Relaxed structures: VO2

Films of VO2 with (100) faces were cut to different thicknesses. Each has the bulk's composition, and bare surfaces. The in-plane lattice was held at the bulk's, and all atoms relaxed.

The (100) surface of VO2 (P42/mnm), 4.5 Å film, relaxed in LDA (VASP):
6
Lattice="4.5345 0 0 0 2.7219 0 0 0 17.1071" pbc="T T F"
O 0.733 0 6.46
V 0.222 1.361 7.481
O 3.58 0 8.236
O 1.313 1.361 8.871
V 2.489 0 9.626
O 3 1.361 10.647

The (100) surface of VO2 (P42/mnm), 6.8 Å film, relaxed in LDA (VASP):
9
Lattice="4.5345 0 0 0 2.7219 0 0 0 19.3733" pbc="T T F"
O 0.521 0 6.449
V 0.046 1.361 7.492
O 3.446 0 8.231
O 1.239 1.361 8.779
V 2.267 0 9.687
O 3.296 1.361 10.595
O 1.089 0 11.142
V 4.489 1.361 11.882
O 4.013 0 12.925

The (100) surface of VO2 (P42/mnm), 9.1 Å film, relaxed in LDA (VASP):
12
Lattice="4.5345 0 0 0 2.7219 0 0 0 21.6395" pbc="T T F"
O 0.623 0 6.452
V 0.137 1.361 7.492
O 3.537 0 8.204
O 1.342 1.361 8.749
V 2.365 0 9.706
O 3.333 1.361 10.57
O 1.065 0 11.07
V 0.098 1.361 11.934
O 3.609 0 12.89
O 1.269 1.361 13.436
V 2.404 0 14.147
O 2.89 1.361 15.187

The (100) surface of VO2 (P42/mnm), 11.3 Å film, relaxed in LDA (VASP):
15
Lattice="4.5345 0 0 0 2.7219 0 0 0 23.9057" pbc="T T F"
O 0.497 0 6.44
V 0.033 1.361 7.491
O 3.433 0 8.203
O 1.243 1.361 8.735
V 2.262 0 9.712
O 3.222 1.361 10.56
O 0.946 0 11.03
V 0 1.361 11.953
O 3.588 0 12.876
O 1.313 1.361 13.345
V 2.273 0 14.194
O 3.291 1.361 15.17
O 1.102 0 15.702
V 4.501 1.361 16.415
O 4.037 0 17.466
